Relaxed structures: Pd2Si

In Pd2Si, one Si atom in 9 (site 2 of 2) was replaced by Al, Zn or Bi. All runs used one cell of 27 atoms, in which the atoms and the lattice relaxed.

Al substituting for Si (site 2 of 2) in Pd2Si (P31m), 1 in 9, relaxed in r2SCAN (VASP):
{"group": "R3m", "cell": {"a": 11.232, "c": 10.551}, "sites": [["Al", "3a", 0, 0, 0.1662], ["Pd", "9b", 0.0697, 0.5348, 0.8353], ["Pd", "9b", 0.0699, 0.5349, 0.5002], ["Pd", "9b", 0.0721, 0.5361, 0.1655], ["Pd", "9b", 0.1753, 0.0876, 0.6675], ["Pd", "9b", 0.1789, 0.0895, 0.3358], ["Pd", "9b", 0.1794, 0.0897, 0.9968], ["Si", "3a", 0, 0, 0.4983], ["Si", "3a", 0, 0, 0.8355], ["Si", "18c", 0.0008, 0.3336, 0.3328]]}

Al substituting for Si (site 2 of 2) in Pd2Si (P31m), 1 in 9, relaxed in PBEsol (VASP):
{"group": "R3m", "cell": {"a": 11.239, "c": 10.333}, "sites": [["Al", "3a", 0, 0, 0.1663], ["Pd", "9b", 0.0701, 0.535, 0.5], ["Pd", "9b", 0.0701, 0.5351, 0.8352], ["Pd", "9b", 0.0723, 0.5361, 0.1654], ["Pd", "9b", 0.1756, 0.0878, 0.6675], ["Pd", "9b", 0.1798, 0.0899, 0.3359], ["Pd", "9b", 0.1801, 0.0901, 0.9965], ["Si", "3a", 0, 0, 0.498], ["Si", "3a", 0, 0, 0.8357], ["Si", "18c", 0.0008, 0.3336, 0.333]]}

Zn substituting for Si (site 2 of 2) in Pd2Si (P31m), 1 in 9, relaxed in r2SCAN (VASP):
{"group": "R3m", "cell": {"a": 11.2, "c": 10.636}, "sites": [["Pd", "9b", 0.0663, 0.5331, 0.8357], ["Pd", "9b", 0.0685, 0.5343, 0.5002], ["Pd", "9b", 0.0733, 0.5367, 0.1657], ["Pd", "9b", 0.175, 0.0875, 0.6691], ["Pd", "9b", 0.179, 0.0895, 0.3363], ["Pd", "9b", 0.1816, 0.0908, 0.9944], ["Si", "3a", 0, 0, 0.4984], ["Si", "3a", 0, 0, 0.8371], ["Si", "18c", 0.0005, 0.3326, 0.3327], ["Zn", "3a", 0, 0, 0.1641]]}

Zn substituting for Si (site 2 of 2) in Pd2Si (P31m), 1 in 9, relaxed in PBEsol (VASP):
{"group": "R3m", "cell": {"a": 11.228, "c": 10.361}, "sites": [["Pd", "9b", 0.067, 0.5335, 0.835], ["Pd", "9b", 0.0695, 0.5347, 0.5004], ["Pd", "9b", 0.0738, 0.5369, 0.1658], ["Pd", "9b", 0.1755, 0.0877, 0.6692], ["Pd", "9b", 0.1797, 0.0898, 0.3357], ["Pd", "9b", 0.1829, 0.0915, 0.9947], ["Si", "3a", 0, 0, 0.498], ["Si", "3a", 0, 0, 0.838], ["Si", "18c", 0.0006, 0.3347, 0.9997], ["Zn", "3a", 0, 0, 0.1634]]}

Bi substituting for Si (site 2 of 2) in Pd2Si (P31m), 1 in 9, relaxed in r2SCAN (VASP):
{"group": "R3m", "cell": {"a": 11.415, "c": 10.632}, "sites": [["Bi", "3a", 0, 0, 0.1656], ["Pd", "9b", 0.0634, 0.5317, 0.8448], ["Pd", "9b", 0.0692, 0.5346, 0.4956], ["Pd", "9b", 0.0755, 0.5378, 0.1616], ["Pd", "9b", 0.1719, 0.0859, 0.6678], ["Pd", "9b", 0.1888, 0.0944, 0.9844], ["Pd", "9b", 0.1923, 0.0962, 0.3436], ["Si", "3a", 0, 0, 0.497], ["Si", "3a", 0, 0, 0.833], ["Si", "18c", 0.0056, 0.338, 0.3352]]}

Bi substituting for Si (site 2 of 2) in Pd2Si (P31m), 1 in 9, relaxed in PBEsol (VASP):
{"group": "R3m", "cell": {"a": 11.388, "c": 10.449}, "sites": [["Bi", "3a", 0, 0, 0.1657], ["Pd", "9b", 0.0646, 0.5323, 0.8431], ["Pd", "9b", 0.0693, 0.5346, 0.4964], ["Pd", "9b", 0.0756, 0.5378, 0.1622], ["Pd", "9b", 0.1728, 0.0864, 0.6679], ["Pd", "9b", 0.1888, 0.0944, 0.9848], ["Pd", "9b", 0.1919, 0.0959, 0.3436], ["Si", "3a", 0, 0, 0.4972], ["Si", "3a", 0, 0, 0.8332], ["Si", "18c", 0.005, 0.3375, 0.335]]}
